Relaxed structures: In

Films of In with (001) faces were cut to different thicknesses. Each has the bulk's composition, and bare surfaces. The in-plane lattice was held at the bulk's, and all atoms relaxed.

The (001) surface of In (Fm-3m), 7.2 Å film, relaxed in PBE (VASP):
3
Lattice="3.3862 0 0 0 3.3862 0 0 0 17.7954" pbc="T T F"
In 1.693 1.693 6.562
In 0 0 8.898
In 1.693 1.693 11.234

The (001) surface of In (Fm-3m), 12.0 Å film, relaxed in PBE (VASP):
5
Lattice="3.3862 0 0 0 3.3862 0 0 0 22.5909" pbc="T T F"
In 1.693 1.693 6.518
In 0 0 8.892
In 1.693 1.693 11.295
In 0 0 13.698
In 1.693 1.693 16.073

The (001) surface of In (Fm-3m), 16.8 Å film, relaxed in PBE (VASP):
7
Lattice="3.3862 0 0 0 3.3862 0 0 0 27.3863" pbc="T T F"
In 1.693 1.693 6.587
In 0 0 8.948
In 1.693 1.693 11.313
In 0 0 13.693
In 1.693 1.693 16.073
In 0 0 18.439
In 1.693 1.693 20.799

The (001) surface of In (Fm-3m), 21.6 Å film, relaxed in PBE (VASP):
9
Lattice="3.3862 0 0 0 3.3862 0 0 0 32.1818" pbc="T T F"
In 1.693 1.693 6.557
In 0 0 8.939
In 1.693 1.693 11.261
In 0 0 13.714
In 1.693 1.693 16.091
In 0 0 18.468
In 1.693 1.693 20.921
In 0 0 23.243
In 1.693 1.693 25.625
